Relaxed structures: GeSi11C2

Biaxial strain was applied to GeSi11C2 in the (0001) plane. Positive strain is tensile. The atoms and the rest of the lattice relaxed, so that the only stress is the imposed one.

GeSi11C2 (R3m), -2.4% biaxial strain in the (0001) plane, relaxed in PBEsol (VASP):
{"group": "R3m", "cell": {"a": 3.544, "c": 64.396}, "sites": [["C", "3a", 0, 0, 0.3244], ["C", "3a", 0, 0, 0.7832], ["Ge", "3a", 0, 0, 0.6127], ["Si", "3a", 0, 0, 0.0358], ["Si", "3a", 0, 0, 0.0717], ["Si", "3a", 0, 0, 0.176], ["Si", "3a", 0, 0, 0.2123], ["Si", "3a", 0, 0, 0.3541], ["Si", "3a", 0, 0, 0.4582], ["Si", "3a", 0, 0, 0.4945], ["Si", "3a", 0, 0, 0.6497], ["Si", "3a", 0, 0, 0.7535], ["Si", "3a", 0, 0, 0.8939], ["Si", "3a", 0, 0, 0.9299]]}

GeSi11C2 (R3m), -1.2% biaxial strain in the (0001) plane, relaxed in PBEsol (VASP):
{"group": "R3m", "cell": {"a": 3.588, "c": 63.927}, "sites": [["C", "3a", 0, 0, 0.3243], ["C", "3a", 0, 0, 0.7832], ["Ge", "3a", 0, 0, 0.6123], ["Si", "3a", 0, 0, 0.0357], ["Si", "3a", 0, 0, 0.0719], ["Si", "3a", 0, 0, 0.176], ["Si", "3a", 0, 0, 0.2125], ["Si", "3a", 0, 0, 0.3542], ["Si", "3a", 0, 0, 0.4583], ["Si", "3a", 0, 0, 0.4949], ["Si", "3a", 0, 0, 0.6495], ["Si", "3a", 0, 0, 0.7534], ["Si", "3a", 0, 0, 0.8937], ["Si", "3a", 0, 0, 0.9301]]}

GeSi11C2 (R3m), +1.2% biaxial strain in the (0001) plane, relaxed in PBEsol (VASP):
{"group": "R3m", "cell": {"a": 3.675, "c": 63.205}, "sites": [["C", "3a", 0, 0, 0.2167], ["C", "3a", 0, 0, 0.6757], ["Ge", "3a", 0, 0, 0.3884], ["Si", "3a", 0, 0, 0.0697], ["Si", "3a", 0, 0, 0.1067], ["Si", "3a", 0, 0, 0.2469], ["Si", "3a", 0, 0, 0.3508], ["Si", "3a", 0, 0, 0.5045], ["Si", "3a", 0, 0, 0.5415], ["Si", "3a", 0, 0, 0.6454], ["Si", "3a", 0, 0, 0.7871], ["Si", "3a", 0, 0, 0.8242], ["Si", "3a", 0, 0, 0.9278], ["Si", "3a", 0, 0, 0.9646]]}

GeSi11C2 (R3m), +2.4% biaxial strain in the (0001) plane, relaxed in PBEsol (VASP):
{"group": "R3m", "cell": {"a": 3.719, "c": 62.891}, "sites": [["C", "3a", 0, 0, 0.3243], ["C", "3a", 0, 0, 0.7833], ["Ge", "3a", 0, 0, 0.6113], ["Si", "3a", 0, 0, 0.0353], ["Si", "3a", 0, 0, 0.0724], ["Si", "3a", 0, 0, 0.1758], ["Si", "3a", 0, 0, 0.2131], ["Si", "3a", 0, 0, 0.3547], ["Si", "3a", 0, 0, 0.4586], ["Si", "3a", 0, 0, 0.4958], ["Si", "3a", 0, 0, 0.6491], ["Si", "3a", 0, 0, 0.7529], ["Si", "3a", 0, 0, 0.8932], ["Si", "3a", 0, 0, 0.9304]]}

GeSi11C2 (R3m), +2.4% biaxial strain in the (0001) plane, other dimensions held, relaxed in PBEsol (VASP):
{"group": "R3m", "cell": {"a": 3.719, "c": 63.543}, "sites": [["C", "3a", 0, 0, 0.3244], ["C", "3a", 0, 0, 0.7832], ["Ge", "3a", 0, 0, 0.6114], ["Si", "3a", 0, 0, 0.0353], ["Si", "3a", 0, 0, 0.0723], ["Si", "3a", 0, 0, 0.1758], ["Si", "3a", 0, 0, 0.213], ["Si", "3a", 0, 0, 0.3547], ["Si", "3a", 0, 0, 0.4585], ["Si", "3a", 0, 0, 0.4957], ["Si", "3a", 0, 0, 0.6491], ["Si", "3a", 0, 0, 0.753], ["Si", "3a", 0, 0, 0.8932], ["Si", "3a", 0, 0, 0.9303]]}
